Relaxed structures: LaIr2Ga2

Films of LaIr2Ga2 with (100) faces were cut to different thicknesses. Each has the bulk's composition, and bare surfaces. The in-plane lattice was held at the bulk's, and all atoms relaxed.

LaIr2Ga2 (P4/nmm), relaxed in PBEsol (GPAW):
{"group": "P4/nmm", "origin": 2, "cell": {"a": 4.278, "c": 10.208}, "sites": [["Ga", "2b", 0.25, 0.75, 0.5], ["Ga", "2c", 0.25, 0.25, 0.1254], ["Ir", "2a", 0.25, 0.75, 0], ["Ir", "2c", 0.25, 0.25, 0.3691], ["La", "2c", 0.25, 0.25, 0.7608]]}

The (100) surface of LaIr2Ga2 (P4/nmm), 4.3 Å film, relaxed in r2SCAN (VASP):
10
Lattice="4.31 0 0 0 10.1917 0 0 0 15.1353" pbc="T T F"
Ga 2.155 8.942 6.203
La 2.155 2.047 6.554
Ga 0 5.562 6.576
Ir 0 10.114 6.599
Ir 2.155 6.622 7.096
Ir 0 3.57 8.039
Ir 2.155 0.078 8.536
Ga 2.155 4.63 8.56
La 0 8.145 8.581
Ga 0 1.249 8.933

The (100) surface of LaIr2Ga2 (P4/nmm), 4.3 Å film, relaxed in PBEsol (GPAW):
10
Lattice="4.2777 0 0 0 10.2076 0 0 0 15.1353" pbc="T T F"
Ga 2.139 8.962 6.168
La 2.139 2.016 6.529
Ga 0 5.612 6.637
Ir 0 10.165 6.613
Ir 2.139 6.703 7.188
Ir 0 3.505 7.947
Ir 2.139 0.042 8.522
Ga 2.139 4.596 8.499
La 0 8.192 8.606
Ga 0 1.246 8.967

The (100) surface of LaIr2Ga2 (P4/nmm), 6.4 Å film, relaxed in r2SCAN (VASP):
15
Lattice="4.31 0 0 0 10.1917 0 0 0 17.2705" pbc="T T F"
Ga 2.155 8.945 6.189
Ga 0 5.247 6.54
Ir 2.155 6.498 6.529
La 2.155 2.241 6.633
Ir 0 10.061 6.693
Ir 2.155 0.044 8.635
Ga 0 1.325 8.635
Ir 0 3.769 8.635
Ga 2.155 5.184 8.635
La 0 7.727 8.635
La 2.155 2.241 10.638
Ir 0 10.061 10.577
Ga 0 5.247 10.73
Ir 2.155 6.498 10.741
Ga 2.155 8.945 11.081

The (100) surface of LaIr2Ga2 (P4/nmm), 6.4 Å film, relaxed in PBEsol (GPAW):
15
Lattice="4.2777 0 0 0 10.2076 0 0 0 17.2705" pbc="T T F"
Ga 2.139 8.965 6.185
Ga 0 5.261 6.548
Ir 2.139 6.53 6.546
La 2.139 2.209 6.647
Ir 0 10.078 6.73
Ir 2.139 0.036 8.635
Ga 0 1.365 8.635
Ir 0 3.788 8.635
Ga 2.139 5.178 8.635
La 0 7.711 8.635
Ir 0 10.078 10.541
La 2.139 2.209 10.624
Ga 0 5.261 10.723
Ir 2.139 6.53 10.725
Ga 2.139 8.965 11.086

The (100) surface of LaIr2Ga2 (P4/nmm), 8.5 Å film, relaxed in r2SCAN (VASP):
20
Lattice="4.31 0 0 0 10.1917 0 0 0 19.4058" pbc="T T F"
Ga 0 5.319 6.278
Ga 2.155 8.973 6.302
La 2.155 2.28 6.603
Ir 2.155 6.505 6.715
Ir 0 10.179 6.729
Ir 0 3.855 8.339
La 0 7.741 8.516
Ir 2.155 0.074 8.677
Ga 0 1.411 8.719
Ga 2.155 5.138 8.776
Ga 0 5.054 10.629
Ga 2.155 8.781 10.687
Ir 0 10.118 10.728
La 2.155 2.451 10.889
Ir 2.155 6.337 11.067
Ir 2.155 0.013 12.677
Ir 0 3.687 12.691
La 0 7.912 12.802
Ga 0 1.219 13.103
Ga 2.155 4.872 13.127

The (100) surface of LaIr2Ga2 (P4/nmm), 8.5 Å film, relaxed in PBEsol (GPAW):
20
Lattice="4.2777 0 0 0 10.2076 0 0 0 19.4058" pbc="T T F"
Ga 0 5.372 6.267
Ga 2.139 9.034 6.315
La 2.139 2.282 6.641
Ir 2.139 6.571 6.737
Ir 0 0.054 6.774
Ir 0 3.893 8.313
La 0 7.764 8.495
Ir 2.139 0.098 8.698
Ga 0 1.475 8.773
Ga 2.139 5.168 8.783
Ga 0 5.04 10.623
Ga 2.139 8.733 10.633
Ir 0 10.11 10.708
La 2.139 2.444 10.911
Ir 2.139 6.315 11.093
Ir 2.139 10.154 12.632
Ir 0 3.637 12.668
La 0 7.925 12.764
Ga 0 1.173 13.091
Ga 2.139 4.836 13.138
